Relaxed structures: CrIrNi

The outermost plane of Cr on both faces of a (010) film of CrIrNi was replaced by V, Mn or W. The film has 12 atoms in its cell. They relaxed, at the in-plane lattice that an earlier step gave it.

A (010) film of CrIrNi, about 8 Å thick (on the ordered crystal's own axes), relaxed in PBEsol:
12
Lattice="4.4475 0.0001 0 -2.2198 3.8582 0 0 0 19.2252" pbc="T T F"
Ir 2.56 1.934 6.541
Ni 0.378 3.243 6.52
Cr 0.369 0.629 6.598
Cr 1.863 3.199 8.543
Ni 1.859 0.6 8.592
Ir -0.301 1.929 8.564
Ni 0.368 3.259 10.633
Cr 0.365 0.659 10.682
Ir 2.529 1.929 10.661
Cr 1.858 3.229 12.627
Ni 1.85 0.615 12.705
Ir -0.332 1.924 12.684

A (010) film of CrIrNi, about 8 Å thick (on the ordered crystal's own axes), with V for the outermost Cr, relaxed in PBEsol:
12
Lattice="4.4475 0.0001 0 -2.2198 3.8582 0 0 0 19.1838" pbc="T T F"
V 0.373 0.711 6.48
Ir 2.551 2.011 6.516
Ni 0.372 3.303 6.512
Ir -0.291 1.934 8.537
Ni 1.877 0.61 8.55
Cr 1.865 3.197 8.559
Cr 0.363 0.662 10.624
Ir 2.519 1.924 10.647
Ni 0.351 3.248 10.634
Ni 1.855 0.555 12.672
Ir -0.323 1.847 12.668
V 1.855 3.147 12.704

A (010) film of CrIrNi, about 8 Å thick (on the ordered crystal's own axes), with Mn for the outermost Cr, spin-polarized, relaxed in PBEsol (doubtful):
12
Lattice="4.4475 0.0001 0 -2.2198 3.8582 0 0 0 19.1838" pbc="T T F"
Mn 0.346 0.66 6.465
Ir 2.53 1.96 6.519
Ni 0.349 3.253 6.502
Ir -0.314 1.916 8.543
Cr 1.847 3.19 8.541
Ni 1.868 0.609 8.591
Cr 0.38 0.668 10.643
Ir 2.542 1.942 10.641
Ni 0.36 3.249 10.592
Ni 1.878 0.605 12.682
Ir -0.303 1.899 12.664
Mn 1.882 3.198 12.719

A (010) film of CrIrNi, about 8 Å thick (on the ordered crystal's own axes), with W for the outermost Cr, relaxed in PBEsol:
12
Lattice="4.4475 0.0001 0 -2.2198 3.8582 0 0 0 19.1838" pbc="T T F"
W 0.4 0.66 6.437
Ir 2.599 1.961 6.457
Ni 0.405 3.261 6.464
Ni 1.879 0.609 8.553
Ir -0.299 1.947 8.552
Cr 1.864 3.186 8.552
Cr 0.364 0.672 10.632
Ir 2.527 1.911 10.632
Ni 0.349 3.249 10.631
Ni 1.823 0.597 12.72
Ir -0.371 1.897 12.726
W 1.828 3.199 12.747
